Relaxed structures: C10H2F4O2S

Hydrostatic pressure was applied to C10H2F4O2S. The atoms and the lattice relaxed at each pressure.

C10H2F4O2S (P-1), relaxed in r2SCAN+D3(BJ):
{"group": "P-1", "cell": {"a": 5.641, "b": 8.063, "c": 10.749, "alpha": 107.43, "beta": 98.54, "gamma": 103.8}, "sites": [["C", "2i", 0.2485, 0.8384, 0.6762], ["C", "2i", 0.274, 0.9606, 0.3106], ["C", "2i", 0.2742, 0.5542, 0.8853], ["C", "2i", 0.2894, 0.2684, 0.1004], ["C", "2i", 0.36, 0.7845, 0.5705], ["C", "2i", 0.371, 0.7055, 0.998], ["C", "2i", 0.374, 0.9911, 0.7891], ["C", "2i", 0.3816, 0.1934, 0.9942], ["C", "2i", 0.3835, 0.9073, 0.2039], ["C", "2i", 0.3993, 0.1144, 0.4225], ["F", "2i", 0.0172, 0.7404, 0.6698], ["F", "2i", 0.0438, 0.8622, 0.3061], ["F", "2i", 0.2368, 0.6368, 0.4637], ["F", "2i", 0.2884, 0.163, 0.5228], ["H", "2i", 0.0932, 0.4535, 0.8563], ["H", "2i", 0.1085, 0.2187, 0.1192], ["O", "2i", 0.2441, 0.7572, 0.0956], ["O", "2i", 0.2517, 0.0338, 0.8897], ["S", "2i", 0.4904, 0.5364, 0.7892]]}

C10H2F4O2S (P-1), relaxed in r2SCAN+D4:
{"group": "P-1", "cell": {"a": 5.651, "b": 8.069, "c": 10.763, "alpha": 107.44, "beta": 98.42, "gamma": 103.9}, "sites": [["C", "2i", 0.2486, 0.839, 0.6764], ["C", "2i", 0.2742, 0.5552, 0.8858], ["C", "2i", 0.2743, 0.9606, 0.3105], ["C", "2i", 0.2898, 0.2678, 0.1], ["C", "2i", 0.3598, 0.7851, 0.5708], ["C", "2i", 0.371, 0.7061, 0.9983], ["C", "2i", 0.3741, 0.9914, 0.7892], ["C", "2i", 0.3818, 0.1931, 0.9939], ["C", "2i", 0.3836, 0.9073, 0.2039], ["C", "2i", 0.3995, 0.1141, 0.4223], ["F", "2i", 0.0174, 0.7412, 0.6701], ["F", "2i", 0.0441, 0.8624, 0.3059], ["F", "2i", 0.2367, 0.6376, 0.4641], ["F", "2i", 0.2888, 0.1626, 0.5225], ["H", "2i", 0.0933, 0.4545, 0.8569], ["H", "2i", 0.109, 0.2181, 0.1188], ["O", "2i", 0.2442, 0.7576, 0.0958], ["O", "2i", 0.2518, 0.0338, 0.8896], ["S", "2i", 0.4901, 0.5374, 0.7898]]}

C10H2F4O2S (P-1), relaxed in HSE06+D3(BJ):
{"group": "P-1", "cell": {"a": 5.771, "b": 8.124, "c": 10.945, "alpha": 108.04, "beta": 96.7, "gamma": 105.1}, "sites": [["C", "2i", 0.2548, 0.8372, 0.6787], ["C", "2i", 0.2746, 0.9607, 0.3097], ["C", "2i", 0.2817, 0.5576, 0.891], ["C", "2i", 0.2908, 0.2632, 0.0968], ["C", "2i", 0.3667, 0.7837, 0.5748], ["C", "2i", 0.3752, 0.7073, 0.0021], ["C", "2i", 0.3765, 0.9904, 0.7891], ["C", "2i", 0.3812, 0.1903, 0.991], ["C", "2i", 0.3848, 0.9076, 0.2047], ["C", "2i", 0.3963, 0.1147, 0.4192], ["F", "2i", 0.0279, 0.7397, 0.673], ["F", "2i", 0.0486, 0.8627, 0.3053], ["F", "2i", 0.2483, 0.6365, 0.4705], ["F", "2i", 0.2865, 0.1636, 0.5178], ["H", "2i", 0.1035, 0.4561, 0.8628], ["H", "2i", 0.1124, 0.2121, 0.116], ["O", "2i", 0.2513, 0.7573, 0.0992], ["O", "2i", 0.2548, 0.0332, 0.8877], ["S", "2i", 0.494, 0.5422, 0.7948]]}

C10H2F4O2S (P-1), at 1 GPa, relaxed in r2SCAN+D3(BJ) (doubtful: two programs disagree under rVV10):
{"group": "P-1", "cell": {"a": 5.508, "b": 7.951, "c": 10.453, "alpha": 106.48, "beta": 100.16, "gamma": 103.3}, "sites": [["C", "2i", 0.2435, 0.8349, 0.675], ["C", "2i", 0.2663, 0.5488, 0.8796], ["C", "2i", 0.2716, 0.96, 0.3114], ["C", "2i", 0.2877, 0.2725, 0.1043], ["C", "2i", 0.3559, 0.7803, 0.5679], ["C", "2i", 0.3664, 0.7018, 0.9941], ["C", "2i", 0.3719, 0.9901, 0.7897], ["C", "2i", 0.381, 0.1961, 0.9972], ["C", "2i", 0.3814, 0.9064, 0.2029], ["C", "2i", 0.3993, 0.1165, 0.4248], ["F", "2i", 0.0087, 0.7344, 0.6684], ["F", "2i", 0.0389, 0.8585, 0.3076], ["F", "2i", 0.2297, 0.6299, 0.4595], ["F", "2i", 0.2869, 0.1645, 0.5265], ["H", "2i", 0.081, 0.4474, 0.8499], ["H", "2i", 0.1034, 0.2221, 0.1228], ["O", "2i", 0.238, 0.7542, 0.0928], ["O", "2i", 0.2487, 0.0332, 0.8919], ["S", "2i", 0.4864, 0.53, 0.7831]]}

C10H2F4O2S (P-1), at 1 GPa, relaxed in rVV10 (doubtful: two programs disagree under rVV10):
{"group": "P-1", "cell": {"a": 5.511, "b": 7.89, "c": 10.549, "alpha": 106.71, "beta": 99.86, "gamma": 102.83}, "sites": [["C", "2i", 0.2446, 0.8334, 0.6749], ["C", "2i", 0.2676, 0.5462, 0.8782], ["C", "2i", 0.2706, 0.9601, 0.312], ["C", "2i", 0.2844, 0.2743, 0.1056], ["C", "2i", 0.358, 0.7783, 0.5676], ["C", "2i", 0.3674, 0.6998, 0.9929], ["C", "2i", 0.3719, 0.9896, 0.7897], ["C", "2i", 0.3794, 0.1978, 0.9985], ["C", "2i", 0.3808, 0.9062, 0.2031], ["C", "2i", 0.3973, 0.1177, 0.4254], ["F", "2i", 0.007, 0.7317, 0.6684], ["F", "2i", 0.0358, 0.8566, 0.3085], ["F", "2i", 0.2314, 0.6255, 0.4582], ["F", "2i", 0.2827, 0.1667, 0.5281], ["H", "2i", 0.0819, 0.4443, 0.8483], ["H", "2i", 0.0993, 0.2236, 0.124], ["O", "2i", 0.2369, 0.7529, 0.0923], ["O", "2i", 0.2465, 0.0333, 0.8921], ["S", "2i", 0.4895, 0.5267, 0.7807]]}

C10H2F4O2S (P-1), at 1 GPa, relaxed in r2SCAN+D4:
{"group": "P-1", "cell": {"a": 5.51, "b": 7.968, "c": 10.45, "alpha": 106.52, "beta": 100.18, "gamma": 103.34}, "sites": [["C", "2i", 0.2436, 0.8351, 0.675], ["C", "2i", 0.2664, 0.5491, 0.8798], ["C", "2i", 0.2719, 0.9601, 0.3113], ["C", "2i", 0.288, 0.2722, 0.1042], ["C", "2i", 0.3559, 0.7805, 0.5679], ["C", "2i", 0.3665, 0.702, 0.9943], ["C", "2i", 0.372, 0.9901, 0.7898], ["C", "2i", 0.3812, 0.1959, 0.9971], ["C", "2i", 0.3815, 0.9064, 0.2029], ["C", "2i", 0.3996, 0.1164, 0.4248], ["F", "2i", 0.0089, 0.7346, 0.6684], ["F", "2i", 0.0392, 0.8587, 0.3075], ["F", "2i", 0.2296, 0.6301, 0.4595], ["F", "2i", 0.2872, 0.1644, 0.5265], ["H", "2i", 0.0812, 0.4477, 0.8501], ["H", "2i", 0.1039, 0.2218, 0.1227], ["O", "2i", 0.2381, 0.7542, 0.0929], ["O", "2i", 0.2489, 0.033, 0.8919], ["S", "2i", 0.4863, 0.5305, 0.7834]]}

C10H2F4O2S (P-1), at 1 GPa, relaxed in HSE06+D3(BJ):
{"group": "P-1", "cell": {"a": 5.597, "b": 8.003, "c": 10.521, "alpha": 106.88, "beta": 99.09, "gamma": 104.11}, "sites": [["C", "2i", 0.2481, 0.8343, 0.6766], ["C", "2i", 0.2722, 0.5501, 0.8828], ["C", "2i", 0.2725, 0.9609, 0.3108], ["C", "2i", 0.2893, 0.2705, 0.1024], ["C", "2i", 0.3603, 0.7795, 0.5702], ["C", "2i", 0.3692, 0.7025, 0.9964], ["C", "2i", 0.3741, 0.9897, 0.7899], ["C", "2i", 0.3812, 0.1947, 0.9956], ["C", "2i", 0.3823, 0.9069, 0.2033], ["C", "2i", 0.3981, 0.1174, 0.4231], ["F", "2i", 0.0167, 0.7352, 0.6702], ["F", "2i", 0.0431, 0.8606, 0.3071], ["F", "2i", 0.237, 0.6301, 0.4632], ["F", "2i", 0.2875, 0.1662, 0.5239], ["H", "2i", 0.0893, 0.4481, 0.8536], ["H", "2i", 0.1068, 0.2196, 0.1211], ["O", "2i", 0.2434, 0.7546, 0.0947], ["O", "2i", 0.2519, 0.0335, 0.8909], ["S", "2i", 0.4892, 0.5323, 0.7862]]}

C10H2F4O2S (P-1), at 2 GPa, relaxed in r2SCAN+D3(BJ) (doubtful: two programs disagree under rVV10):
{"group": "P-1", "cell": {"a": 5.42, "b": 7.844, "c": 10.298, "alpha": 105.92, "beta": 101.0, "gamma": 102.84}, "sites": [["C", "2i", 0.2407, 0.8332, 0.6744], ["C", "2i", 0.2619, 0.5454, 0.8763], ["C", "2i", 0.2698, 0.9594, 0.3118], ["C", "2i", 0.286, 0.2755, 0.1067], ["C", "2i", 0.3542, 0.7781, 0.5666], ["C", "2i", 0.364, 0.6993, 0.9919], ["C", "2i", 0.3705, 0.9897, 0.7902], ["C", "2i", 0.38, 0.198, 0.9991], ["C", "2i", 0.3801, 0.9057, 0.2023], ["C", "2i", 0.3986, 0.1174, 0.426], ["F", "2i", 0.0038, 0.7309, 0.6677], ["F", "2i", 0.0357, 0.8559, 0.3086], ["F", "2i", 0.2266, 0.6259, 0.4575], ["F", "2i", 0.2845, 0.165, 0.5282], ["H", "2i", 0.0737, 0.4439, 0.8461], ["H", "2i", 0.0996, 0.2248, 0.1252], ["O", "2i", 0.2343, 0.7524, 0.0912], ["O", "2i", 0.2464, 0.0332, 0.8933], ["S", "2i", 0.4847, 0.5259, 0.7794]]}

C10H2F4O2S (P-1), at 2 GPa, relaxed in rVV10 (doubtful: two programs disagree under rVV10):
{"group": "P-1", "cell": {"a": 5.433, "b": 7.826, "c": 10.367, "alpha": 106.07, "beta": 100.91, "gamma": 102.44}, "sites": [["C", "2i", 0.2424, 0.8319, 0.6745], ["C", "2i", 0.2636, 0.5428, 0.8748], ["C", "2i", 0.2692, 0.9594, 0.3121], ["C", "2i", 0.2832, 0.2771, 0.108], ["C", "2i", 0.3566, 0.7763, 0.5665], ["C", "2i", 0.3651, 0.6973, 0.9905], ["C", "2i", 0.3709, 0.9894, 0.7903], ["C", "2i", 0.3788, 0.1998, 0.0004], ["C", "2i", 0.3796, 0.9054, 0.2023], ["C", "2i", 0.3968, 0.1184, 0.4263], ["F", "2i", 0.0031, 0.7285, 0.6678], ["F", "2i", 0.0336, 0.8541, 0.3093], ["F", "2i", 0.2287, 0.622, 0.4564], ["F", "2i", 0.2811, 0.167, 0.5298], ["H", "2i", 0.0754, 0.4409, 0.8444], ["H", "2i", 0.0964, 0.226, 0.1263], ["O", "2i", 0.2337, 0.7508, 0.0906], ["O", "2i", 0.2449, 0.0333, 0.8938], ["S", "2i", 0.4877, 0.5229, 0.777]]}

C10H2F4O2S (P-1), at 2 GPa, relaxed in r2SCAN+D4:
{"group": "P-1", "cell": {"a": 5.425, "b": 7.864, "c": 10.284, "alpha": 105.92, "beta": 101.06, "gamma": 102.91}, "sites": [["C", "2i", 0.2411, 0.8333, 0.6745], ["C", "2i", 0.2621, 0.5455, 0.8763], ["C", "2i", 0.27, 0.9595, 0.3116], ["C", "2i", 0.2863, 0.2752, 0.1067], ["C", "2i", 0.3543, 0.7782, 0.5666], ["C", "2i", 0.3641, 0.6995, 0.9919], ["C", "2i", 0.3708, 0.9898, 0.7904], ["C", "2i", 0.3801, 0.9057, 0.2022], ["C", "2i", 0.3804, 0.1979, 0.999], ["C", "2i", 0.3987, 0.1174, 0.4259], ["F", "2i", 0.0042, 0.7311, 0.6677], ["F", "2i", 0.036, 0.856, 0.3084], ["F", "2i", 0.2265, 0.6261, 0.4574], ["F", "2i", 0.2848, 0.165, 0.5282], ["H", "2i", 0.0741, 0.444, 0.8462], ["H", "2i", 0.1002, 0.2244, 0.1251], ["O", "2i", 0.2345, 0.7522, 0.0912], ["O", "2i", 0.2468, 0.0329, 0.8935], ["S", "2i", 0.4846, 0.5263, 0.7796]]}

C10H2F4O2S (P-1), at 2 GPa, relaxed in HSE06+D3(BJ):
{"group": "P-1", "cell": {"a": 5.483, "b": 7.855, "c": 10.371, "alpha": 106.32, "beta": 100.01, "gamma": 103.28}, "sites": [["C", "2i", 0.2456, 0.8323, 0.6758], ["C", "2i", 0.2682, 0.5467, 0.8796], ["C", "2i", 0.2702, 0.9602, 0.3118], ["C", "2i", 0.2863, 0.2738, 0.1046], ["C", "2i", 0.3591, 0.777, 0.5686], ["C", "2i", 0.3669, 0.7003, 0.9943], ["C", "2i", 0.3728, 0.9892, 0.7902], ["C", "2i", 0.3796, 0.1966, 0.9973], ["C", "2i", 0.3806, 0.9063, 0.203], ["C", "2i", 0.3968, 0.1185, 0.4249], ["F", "2i", 0.0117, 0.7316, 0.6695], ["F", "2i", 0.0393, 0.8578, 0.3088], ["F", "2i", 0.2347, 0.6257, 0.461], ["F", "2i", 0.2843, 0.1671, 0.5263], ["H", "2i", 0.0822, 0.4448, 0.85], ["H", "2i", 0.1011, 0.2228, 0.1231], ["O", "2i", 0.2391, 0.7533, 0.0932], ["O", "2i", 0.2492, 0.0334, 0.8921], ["S", "2i", 0.4887, 0.5278, 0.7827]]}

C10H2F4O2S (P-1), at 4 GPa, relaxed in r2SCAN+D3(BJ) (doubtful: two programs disagree under rVV10):
{"group": "P-1", "cell": {"a": 5.318, "b": 7.643, "c": 10.106, "alpha": 105.0, "beta": 101.82, "gamma": 102.14}, "sites": [["C", "2i", 0.2387, 0.8315, 0.6745], ["C", "2i", 0.2573, 0.541, 0.8718], ["C", "2i", 0.2672, 0.9581, 0.3118], ["C", "2i", 0.2829, 0.2804, 0.11], ["C", "2i", 0.3541, 0.7755, 0.5659], ["C", "2i", 0.3615, 0.6961, 0.9889], ["C", "2i", 0.3691, 0.9898, 0.7913], ["C", "2i", 0.3782, 0.9044, 0.2011], ["C", "2i", 0.3783, 0.2013, 0.0016], ["C", "2i", 0.3962, 0.1183, 0.4268], ["F", "2i", 0.0006, 0.2731, 0.3323], ["F", "2i", 0.0318, 0.8521, 0.3098], ["F", "2i", 0.2256, 0.6208, 0.4565], ["F", "2i", 0.2794, 0.1654, 0.5297], ["H", "2i", 0.0653, 0.4401, 0.8411], ["H", "2i", 0.0937, 0.2296, 0.1282], ["O", "2i", 0.2297, 0.7502, 0.0888], ["O", "2i", 0.2431, 0.0338, 0.8955], ["S", "2i", 0.4837, 0.52, 0.7746]]}

C10H2F4O2S (P-1), at 4 GPa, relaxed in rVV10 (doubtful: two programs disagree under rVV10):
{"group": "P-1", "cell": {"a": 5.332, "b": 7.674, "c": 10.159, "alpha": 105.13, "beta": 101.96, "gamma": 101.86}, "sites": [["C", "2i", 0.2396, 0.8304, 0.6744], ["C", "2i", 0.2584, 0.5389, 0.8706], ["C", "2i", 0.267, 0.9582, 0.3122], ["C", "2i", 0.281, 0.2809, 0.111], ["C", "2i", 0.3555, 0.7739, 0.5657], ["C", "2i", 0.3624, 0.6942, 0.9878], ["C", "2i", 0.3693, 0.9895, 0.7913], ["C", "2i", 0.3775, 0.2025, 0.0026], ["C", "2i", 0.378, 0.9041, 0.2012], ["C", "2i", 0.3953, 0.1192, 0.4271], ["F", "2i", 0.0019, 0.2752, 0.3324], ["F", "2i", 0.0304, 0.8503, 0.3105], ["F", "2i", 0.2265, 0.6172, 0.4551], ["F", "2i", 0.2774, 0.1671, 0.5312], ["H", "2i", 0.0665, 0.4373, 0.8397], ["H", "2i", 0.0917, 0.2294, 0.1292], ["O", "2i", 0.2293, 0.7483, 0.0885], ["O", "2i", 0.2419, 0.0337, 0.8958], ["S", "2i", 0.4857, 0.5181, 0.7725]]}

C10H2F4O2S (P-1), at 4 GPa, relaxed in r2SCAN+D4:
{"group": "P-1", "cell": {"a": 5.317, "b": 7.672, "c": 10.088, "alpha": 105.03, "beta": 101.97, "gamma": 102.21}, "sites": [["C", "2i", 0.2386, 0.8315, 0.6745], ["C", "2i", 0.2572, 0.5411, 0.8719], ["C", "2i", 0.2674, 0.9582, 0.3117], ["C", "2i", 0.2834, 0.2799, 0.11], ["C", "2i", 0.3538, 0.7757, 0.5657], ["C", "2i", 0.3615, 0.6962, 0.9889], ["C", "2i", 0.3692, 0.9898, 0.7914], ["C", "2i", 0.3783, 0.9044, 0.201], ["C", "2i", 0.3786, 0.201, 0.0015], ["C", "2i", 0.3965, 0.1183, 0.4268], ["F", "2i", 0.0007, 0.2731, 0.3325], ["F", "2i", 0.032, 0.8521, 0.3095], ["F", "2i", 0.2249, 0.6211, 0.4561], ["F", "2i", 0.28, 0.1652, 0.5298], ["H", "2i", 0.0652, 0.44, 0.8411], ["H", "2i", 0.0944, 0.2288, 0.1282], ["O", "2i", 0.2298, 0.7499, 0.0888], ["O", "2i", 0.2434, 0.0335, 0.8957], ["S", "2i", 0.4832, 0.5205, 0.7747]]}

C10H2F4O2S (P-1), at 4 GPa, relaxed in HSE06+D3(BJ):
{"group": "P-1", "cell": {"a": 5.369, "b": 7.642, "c": 10.138, "alpha": 105.17, "beta": 101.07, "gamma": 102.59}, "sites": [["C", "2i", 0.2424, 0.8303, 0.6755], ["C", "2i", 0.2628, 0.5421, 0.8748], ["C", "2i", 0.2674, 0.9589, 0.3121], ["C", "2i", 0.283, 0.2783, 0.1079], ["C", "2i", 0.3577, 0.7743, 0.5673], ["C", "2i", 0.3639, 0.697, 0.991], ["C", "2i", 0.3711, 0.9891, 0.7911], ["C", "2i", 0.3779, 0.1996, 0.9999], ["C", "2i", 0.3786, 0.9051, 0.2019], ["C", "2i", 0.395, 0.1194, 0.4261], ["F", "2i", 0.0055, 0.7276, 0.669], ["F", "2i", 0.0346, 0.8538, 0.3101], ["F", "2i", 0.2318, 0.6205, 0.459], ["F", "2i", 0.2801, 0.1676, 0.5285], ["H", "2i", 0.073, 0.4402, 0.8447], ["H", "2i", 0.0946, 0.2269, 0.1259], ["O", "2i", 0.2338, 0.7511, 0.0906], ["O", "2i", 0.2456, 0.0337, 0.8942], ["S", "2i", 0.4874, 0.522, 0.7776]]}
